Computed properties of Cd6Se3STe2 (C2)

This crystal was modelled from Cd3Se2Te (I-4m2; itself made from CdSe by substitution) by replacing 25% of the Se by S in an ordered pattern.

Method
HSE06: hybrid DFT (our DFT code), gave the structure
r2SCAN: meta-GGA DFT (our DFT code), relaxed for itself
SevenNet-l3i5+D3(BJ): machine-learned potential, relaxed for itself

Computing times, on virtual CPUs of a shared AMD EPYC server
Method | k-points | One run
HSE06 (our DFT code) | 3×3×3 | 2.3 min on 2 CPUs
r2SCAN (our DFT code) | 4×4×4 | 2.9 min on 1 CPU
r2SCAN+D4 (our DFT code) | 4×4×4 | 1.7 min on 2 CPUs
SevenNet-l3i5+D3(BJ) | n/a | under 1 s on 1 CPU
One run is the wall time to compute the 12-atom cell from scratch, at fixed geometry with those k-points, plus any analysis of its bands, orbitals and charges, which differs between methods. Semilocal runs correct the energies, forces and stresses of HSE06 (our DFT code) for a coarse k-mesh, and a single run's time leaves them out.

Spin-orbit coupling is left out of the properties listed below, though the crystal holds Te. The formation energy's elemental references include the S8 molecule. The HSE06 k-mesh is coarse, which can put its gap about 0.05 eV off.

Structure
The crystal is monoclinic (C2). Its primitive cell in fractional coordinates:
a, b, c = 6.251, 6.251, 9.834 Å; α, β, γ = 71.47°, 90.01°, 90.02°
S 0.75 0.1713 0.1574
Se 0.25 0.6706 0.1587
Se 0.75 0.8283 0.8434
Se 0.25 0.3271 0.8459
Cd 0.4969 0.6583 0.683
Cd 0.0031 0.1587 0.683
Cd 0.9918 0.8509 0.3117
Cd 0.5082 0.3374 0.3117
Cd 0.9933 0.4923 0.0053
Cd 0.5067 0.0024 0.0053
Te 0.75 0.5008 0.4984
Te 0.25 0.0018 0.4963

Stability
At 0 K, HSE06 finds no imaginary vibration at the zone centre.

Properties
Property | Method and value
Band gap (eV) | HSE06 gives 1.34, r2SCAN gives 0.94
Formation energy (eV/atom) | HSE06 gives −0.697, r2SCAN gives −0.691, SevenNet-l3i5+D3(BJ) gives −0.502
Volume per atom (Å³) | HSE06 gives 30.36, r2SCAN gives 30.24, SevenNet-l3i5+D3(BJ) gives 29.94
Bulk modulus (GPa) | SevenNet-l3i5+D3(BJ) gives 47

In HSE06 the gap is direct in this ordered cell. LDA in the program GPAW disagrees on the band gap, giving 0.21 eV. BEEF-vdW typically makes a semiconductor's gap 0.9 eV too narrow. BEEF-vdW in the program VASP disagrees on the band gap, giving 0.42 eV.